Fe2NiB3 (Cmcm)

The starting structure is that of FeB (Cmcm), with 1/3 of the Fe replaced by Ni in one ordered arrangement.

Method
Structure relaxed by PBE in a DFT program. Also run on that structure: r2SCAN. Relaxed separately: the machine-learned potential MACE-MPA-0.

Computing times, on virtual CPUs of a shared Intel Xeon (Granite Rapids) server
Method | k-points | One run
PBE | 11×11×3 | 4 min on 2 CPUs
r2SCAN | 11×11×3 | 3.9 min on 2 CPUs
MACE-MPA-0 | n/a | under 1 s on 1 CPU
One run is the wall time to compute the 12-atom cell from scratch, at fixed geometry with those k-points, plus any analysis of its bands, orbitals and charges, which differs between methods.

The density of states is a broadened average over interpolated bands, and can be 20% or more from the value at the Fermi level itself. The spins were started parallel, and another order may lie lower.

Structure
The crystal is orthorhombic (Cmcm). Its primitive cell in POSCAR format:
Fe2NiB3
1.0
2.8806 2.6674 0
-3.9259 0.0007 0
0 0 9.0926
B Fe Ni
6 4 2
Direct
0.5732 0.4268 0.92
0.4304 0.5696 0.75
0.5696 0.4304 0.25
0.4268 0.5732 0.08
0.5732 0.4268 0.58
0.4268 0.5732 0.42
0.8606 0.1394 0.9122
0.1394 0.8606 0.0878
0.8606 0.1394 0.5878
0.1394 0.8606 0.4122
0.1428 0.8572 0.75
0.8572 0.1428 0.25

Properties
Formation energy (eV/atom): PBE gives −0.342, MACE-MPA-0 gives −0.309
Spin moment per atom (μB): PBE gives 0.24, r2SCAN gives 0.43
Volume per atom (Å³): PBE gives 7.94, MACE-MPA-0 gives 7.82
Bulk modulus (GPa): MACE-MPA-0 gives 235
Density of states within 0.4 eV of E_F (states/eV per atom): PBE gives 0.55, r2SCAN gives 0.47

It has no band gap in PBE, and the states at the Fermi level are mainly Fe d.

Stability
At 0 K, MACE-MPA-0 finds no imaginary vibration in a supercell of 48 atoms.